Relaxed structures: TiZn3

Films of TiZn3 with (0001) faces were cut to different thicknesses. Each has the bulk's composition, and bare surfaces. The in-plane lattice was held at the bulk's, and all atoms relaxed.

TiZn3 (P63/mmc), relaxed in r2SCAN (our DFT code):
{"group": "P6_3/mmc", "cell": {"a": 5.569, "c": 4.293}, "sites": [["Ti", "2c", "1/3", "2/3", 0.25], ["Zn", "6h", 0.1643, 0.3286, 0.75]]}

TiZn3 (P63/mmc), relaxed in PBEsol (our DFT code):
{"group": "P6_3/mmc", "cell": {"a": 5.537, "c": 4.267}, "sites": [["Ti", "2c", "1/3", "2/3", 0.25], ["Zn", "6h", 0.1644, 0.3288, 0.75]]}

TiZn3 (P63/mmc), relaxed in vdW-DF-C09 (SIESTA):
{"group": "P6_3/mmc", "cell": {"a": 5.515, "c": 4.271}, "sites": [["Ti", "2c", "1/3", "2/3", 0.25], ["Zn", "6h", 0.1644, 0.3288, 0.75]]}

The (0001) surface of TiZn3 (P63/mmc), 4.3 Å film, relaxed in r2SCAN (our DFT code):
8
Lattice="5.5692 0 0 -2.7846 4.8231 0 0 0 15.1336" pbc="T T F"
Zn 1.296 0.748 6.266
Zn 4.273 0.748 6.266
Zn 2.785 3.326 6.266
Ti 0 3.215 6.925
Ti 2.785 1.608 8.209
Zn 0 1.497 8.867
Zn -1.488 4.075 8.867
Zn 1.488 4.075 8.867

The (0001) surface of TiZn3 (P63/mmc), 4.3 Å film, relaxed in PBEsol (our DFT code):
8
Lattice="5.5368 0 0 -2.7684 4.795 0 0 0 15.1336" pbc="T T F"
Zn 1.295 0.748 6.283
Zn 4.242 0.748 6.283
Zn 2.768 3.299 6.283
Ti 0 3.197 6.915
Ti 2.768 1.598 8.218
Zn 0 1.496 8.85
Zn -1.473 4.047 8.85
Zn 1.473 4.047 8.85

The (0001) surface of TiZn3 (P63/mmc), 4.3 Å film, relaxed in vdW-DF-C09 (SIESTA):
8
Lattice="5.514 0 0 -2.757 4.7752 0 0 0 15.1336" pbc="T T F"
Zn 1.308 0.755 6.318
Zn 4.206 0.755 6.318
Zn 2.757 3.265 6.318
Ti 0 3.183 6.881
Ti 2.757 1.592 8.253
Zn 0 1.511 8.816
Zn -1.449 4.02 8.816
Zn 1.449 4.02 8.816

The (0001) surface of TiZn3 (P63/mmc), 6.4 Å film, relaxed in r2SCAN (our DFT code):
12
Lattice="5.5692 0 0 -2.7846 4.8231 0 0 0 17.2671" pbc="T T F"
Zn 1.339 0.773 6.431
Zn 4.23 0.773 6.431
Zn 2.785 3.277 6.431
Ti 0 3.215 6.632
Zn 0 1.538 8.634
Ti 2.785 1.608 8.634
Zn -1.452 4.054 8.634
Zn 1.452 4.054 8.634
Ti 0 3.215 10.636
Zn 1.339 0.773 10.836
Zn 4.23 0.773 10.836
Zn 2.785 3.277 10.836

The (0001) surface of TiZn3 (P63/mmc), 6.4 Å film, relaxed in PBEsol (our DFT code):
12
Lattice="5.5368 0 0 -2.7684 4.795 0 0 0 17.2671" pbc="T T F"
Zn 1.334 0.77 6.449
Zn 4.203 0.77 6.449
Zn 2.768 3.255 6.449
Ti 0 3.197 6.623
Zn 0 1.541 8.634
Ti 2.768 1.598 8.634
Zn -1.434 4.025 8.634
Zn 1.434 4.025 8.634
Ti 0 3.197 10.644
Zn 1.334 0.77 10.818
Zn 4.203 0.77 10.818
Zn 2.768 3.255 10.818

The (0001) surface of TiZn3 (P63/mmc), 6.4 Å film, relaxed in vdW-DF-C09 (SIESTA):
12
Lattice="5.514 0 0 -2.757 4.7752 0 0 0 17.2671" pbc="T T F"
Zn 1.337 0.772 6.431
Zn 4.177 0.772 6.431
Zn 2.757 3.231 6.431
Ti 0 3.183 6.622
Zn 0 1.538 8.634
Ti 2.757 1.592 8.634
Zn -1.425 4.006 8.634
Zn 1.425 4.006 8.634
Ti 0 3.183 10.645
Zn 1.337 0.772 10.836
Zn 4.177 0.772 10.836
Zn 2.757 3.231 10.836

The (0001) surface of TiZn3 (P63/mmc), 8.5 Å film, relaxed in r2SCAN (our DFT code):
16
Lattice="5.5692 0 0 -2.7846 4.8231 0 0 0 19.4007" pbc="T T F"
Zn 1.317 0.76 6.436
Zn 4.252 0.76 6.436
Zn 2.785 3.303 6.436
Ti 0 3.215 6.612
Ti 2.785 1.608 8.517
Zn 0 1.579 8.67
Zn -1.417 4.034 8.67
Zn 1.417 4.034 8.67
Zn 1.367 0.789 10.73
Zn 4.202 0.789 10.73
Zn 2.785 3.244 10.73
Ti 0 3.215 10.884
Ti 2.785 1.608 12.789
Zn 0 1.521 12.965
Zn -1.468 4.063 12.965
Zn 1.468 4.063 12.965

The (0001) surface of TiZn3 (P63/mmc), 8.5 Å film, relaxed in PBEsol (our DFT code):
16
Lattice="5.5368 0 0 -2.7684 4.795 0 0 0 19.4007" pbc="T T F"
Zn 1.314 0.758 6.454
Zn 4.223 0.758 6.454
Zn 2.768 3.278 6.454
Ti 0 3.197 6.618
Ti 2.768 1.598 8.527
Zn 0 1.575 8.673
Zn -1.405 4.008 8.673
Zn 1.405 4.008 8.673
Zn 1.364 0.787 10.728
Zn 4.173 0.787 10.728
Zn 2.768 3.221 10.728
Ti 0 3.197 10.874
Ti 2.768 1.598 12.783
Zn 0 1.517 12.946
Zn -1.455 4.037 12.946
Zn 1.455 4.037 12.946

The (0001) surface of TiZn3 (P63/mmc), 8.5 Å film, relaxed in vdW-DF-C09 (SIESTA):
16
Lattice="5.514 0 0 -2.757 4.7752 0 0 0 19.4007" pbc="T T F"
Zn 1.325 0.765 6.436
Zn 4.189 0.765 6.436
Zn 2.757 3.245 6.436
Ti 0 3.183 6.614
Ti 2.757 1.592 8.529
Zn 0 1.565 8.663
Zn -1.402 3.993 8.663
Zn 1.402 3.993 8.663
Zn 1.355 0.783 10.738
Zn 4.159 0.783 10.738
Zn 2.757 3.21 10.738
Ti 0 3.183 10.872
Ti 2.757 1.592 12.787
Zn 0 1.53 12.965
Zn -1.432 4.01 12.965
Zn 1.432 4.01 12.965

The (0001) surface of TiZn3 (P63/mmc), 10.7 Å film, relaxed in r2SCAN (our DFT code):
20
Lattice="5.5692 0 0 -2.7846 4.8231 0 0 0 21.5342" pbc="T T F"
Zn 1.314 0.759 6.419
Zn 4.255 0.759 6.419
Zn 2.785 3.306 6.419
Ti 0 3.215 6.606
Ti 2.785 1.608 8.488
Zn 0 1.557 8.661
Zn -1.436 4.045 8.661
Zn 1.436 4.045 8.661
Zn 1.403 0.81 10.767
Zn 4.167 0.81 10.767
Ti 0 3.215 10.767
Zn 2.785 3.203 10.767
Zn 0 1.557 12.873
Zn -1.436 4.045 12.873
Zn 1.436 4.045 12.873
Ti 2.785 1.608 13.046
Ti 0 3.215 14.928
Zn 1.314 0.759 15.116
Zn 4.255 0.759 15.116
Zn 2.785 3.306 15.116

The (0001) surface of TiZn3 (P63/mmc), 10.7 Å film, relaxed in PBEsol (our DFT code):
20
Lattice="5.5368 0 0 -2.7684 4.795 0 0 0 21.5342" pbc="T T F"
Zn 1.313 0.758 6.443
Zn 4.224 0.758 6.443
Zn 2.768 3.279 6.443
Ti 0 3.197 6.624
Ti 2.768 1.598 8.508
Zn 0 1.553 8.67
Zn -1.424 4.019 8.67
Zn 1.424 4.019 8.67
Zn 1.394 0.805 10.767
Zn 4.143 0.805 10.767
Ti 0 3.197 10.767
Zn 2.768 3.186 10.767
Zn 0 1.553 12.865
Zn -1.424 4.019 12.865
Zn 1.424 4.019 12.865
Ti 2.768 1.598 13.026
Ti 0 3.197 14.91
Zn 1.313 0.758 15.091
Zn 4.224 0.758 15.091
Zn 2.768 3.279 15.091

The (0001) surface of TiZn3 (P63/mmc), 10.7 Å film, relaxed in vdW-DF-C09 (SIESTA):
20
Lattice="5.514 0 0 -2.757 4.7752 0 0 0 21.5342" pbc="T T F"
Zn 1.323 0.764 6.416
Zn 4.191 0.764 6.416
Zn 2.757 3.248 6.416
Ti 0 3.183 6.618
Ti 2.757 1.592 8.5
Zn 0 1.547 8.655
Zn -1.417 4.002 8.655
Zn 1.417 4.002 8.655
Zn 1.384 0.799 10.767
Zn 4.13 0.799 10.767
Ti 0 3.183 10.767
Zn 2.757 3.178 10.767
Zn 0 1.547 12.88
Zn -1.417 4.002 12.88
Zn 1.417 4.002 12.88
Ti 2.757 1.592 13.034
Ti 0 3.183 14.917
Zn 1.323 0.764 15.118
Zn 4.191 0.764 15.118
Zn 2.757 3.248 15.118
